Relaxed structures: Au7Zn2Ga2

Films of Au7Zn2Ga2 with (010) faces were cut to different thicknesses. Each has the bulk's composition, and bare surfaces. Indices refer to the conventional cell of the ordered crystal (Imm2). The in-plane lattice was held at the bulk's, and all atoms relaxed.

Au7Zn2Ga2 (Imm2), relaxed in PBEsol:
{"group": "Imm2", "cell": {"a": 4.208, "b": 12.362, "c": 6.953}, "sites": [["Au", "2a", 0, 0, 0.0062], ["Au", "4d", 0, 0.1431, 0.3324], ["Au", "4d", 0, 0.3451, 0.5431], ["Au", "4d", 0, 0.3641, 0.1202], ["Ga", "4d", 0, 0.1996, 0.831], ["Zn", "2a", 0, 0, 0.6237], ["Zn", "2b", 0, 0.5, 0.8136]]}

The (010) surface of Au7Zn2Ga2 (Imm2), 6.2 Å film, relaxed in r2SCAN:
11
Lattice="4.2123 0 0 0 7.0209 0 0 0 17.9359" pbc="T T F"
Ga 2.106 4.714 6.669
Au 0 3.164 6.989
Au 0 6.227 7.12
Au 2.106 1.161 7.301
Zn 0 1.289 8.968
Au 2.106 3.502 8.968
Zn 2.106 6.124 8.968
Au 2.106 1.161 10.635
Au 0 6.227 10.816
Au 0 3.164 10.946
Ga 2.106 4.714 11.267

The (010) surface of Au7Zn2Ga2 (Imm2), 6.2 Å film, relaxed in PBEsol:
11
Lattice="4.2086 0 0 0 6.9531 0 0 0 17.9359" pbc="T T F"
Ga 2.104 4.673 6.666
Au 0 3.154 7.043
Au 0 6.161 7.155
Au 2.104 1.149 7.296
Zn 0 1.266 8.968
Au 2.104 3.441 8.968
Zn 2.104 6.066 8.968
Au 2.104 1.149 10.639
Au 0 6.161 10.781
Au 0 3.154 10.893
Ga 2.104 4.673 11.269

The (010) surface of Au7Zn2Ga2 (Imm2), 12.4 Å film, relaxed in r2SCAN:
22
Lattice="4.2123 0 0 0 7.0209 0 0 0 24.1162" pbc="T T F"
Ga 2.106 4.708 6.601
Au 0 3.197 6.883
Au 0 6.249 6.91
Au 2.106 1.172 7.165
Zn 0 1.32 8.806
Zn 2.106 6.121 8.86
Au 2.106 3.513 8.954
Au 2.106 1.147 10.518
Au 0 6.196 10.641
Au 0 3.13 10.978
Ga 2.106 4.692 11.341
Ga 0 1.182 12.775
Au 2.106 6.641 13.138
Au 2.106 2.686 13.475
Au 0 4.658 13.598
Au 0 0.003 15.162
Zn 0 2.61 15.256
Zn 2.106 4.831 15.31
Au 0 4.682 16.951
Au 2.106 2.739 17.206
Au 2.106 6.707 17.233
Ga 0 1.198 17.515

The (010) surface of Au7Zn2Ga2 (Imm2), 12.4 Å film, relaxed in PBEsol:
22
Lattice="4.2086 0 0 0 6.9531 0 0 0 24.1162" pbc="T T F"
Ga 2.104 4.685 6.643
Au 0 3.208 7.036
Au 0 6.18 7.065
Au 2.104 1.171 7.255
Zn 0 1.28 8.892
Zn 2.104 6.077 8.936
Au 2.104 3.446 9.001
Au 0 6.1 10.644
Au 2.104 1.131 10.666
Au 0 3.135 10.905
Ga 2.104 4.633 11.435
Ga 0 1.157 12.681
Au 2.104 6.612 13.211
Au 0 4.608 13.45
Au 2.104 2.623 13.472
Au 0 6.922 15.115
Zn 0 2.601 15.18
Zn 2.104 4.756 15.225
Au 0 4.647 16.861
Au 2.104 2.703 17.051
Au 2.104 6.684 17.08
Ga 0 1.208 17.473

The (010) surface of Au7Zn2Ga2 (Imm2), 18.5 Å film, relaxed in r2SCAN:
33
Lattice="4.2123 0 0 0 7.0209 0 0 0 30.2964" pbc="T T F"
Ga 2.106 4.723 6.556
Au 0 3.224 6.878
Au 0 6.247 6.916
Au 2.106 1.189 7.146
Zn 0 1.321 8.789
Zn 2.106 6.137 8.821
Au 2.106 3.509 8.916
Au 2.106 1.145 10.534
Au 0 6.195 10.577
Au 0 3.127 10.903
Ga 2.106 4.713 11.293
Ga 0 1.175 12.728
Au 2.106 6.686 13.129
Au 2.106 2.672 13.422
Au 0 4.662 13.415
Zn 0 2.593 15.148
Zn 2.106 4.851 15.148
Au 0 6.955 15.148
Au 2.106 2.672 16.875
Au 0 4.662 16.881
Au 2.106 6.686 17.167
Ga 0 1.175 17.568
Ga 2.106 4.713 19.004
Au 0 3.127 19.393
Au 0 6.195 19.719
Au 2.106 1.145 19.762
Au 2.106 3.509 21.381
Zn 0 1.321 21.507
Zn 2.106 6.137 21.475
Au 2.106 1.189 23.15
Au 0 3.224 23.418
Au 0 6.247 23.381
Ga 2.106 4.723 23.74

The (010) surface of Au7Zn2Ga2 (Imm2), 18.5 Å film, relaxed in PBEsol:
33
Lattice="4.2086 0 0 0 6.9531 0 0 0 30.2964" pbc="T T F"
Ga 2.104 4.7 6.668
Au 0 3.224 7.051
Au 0 6.186 7.087
Au 2.104 1.188 7.267
Zn 0 1.289 8.905
Zn 2.104 6.095 8.943
Au 2.104 3.453 9.012
Au 0 6.114 10.637
Au 2.104 1.135 10.7
Au 0 3.124 10.901
Ga 2.104 4.656 11.415
Ga 0 1.148 12.702
Au 2.104 6.64 13.235
Au 0 4.619 13.376
Au 2.104 2.626 13.46
Zn 0 2.587 15.148
Zn 2.104 4.757 15.148
Au 0 6.872 15.148
Au 2.104 2.626 16.837
Au 0 4.619 16.92
Au 2.104 6.64 17.061
Ga 0 1.148 17.594
Ga 2.104 4.656 18.882
Au 0 3.124 19.395
Au 2.104 1.135 19.596
Au 0 6.114 19.66
Au 2.104 3.453 21.284
Zn 0 1.289 21.391
Zn 2.104 6.095 21.354
Au 2.104 1.188 23.029
Au 0 3.224 23.245
Au 0 6.186 23.209
Ga 2.104 4.7 23.629
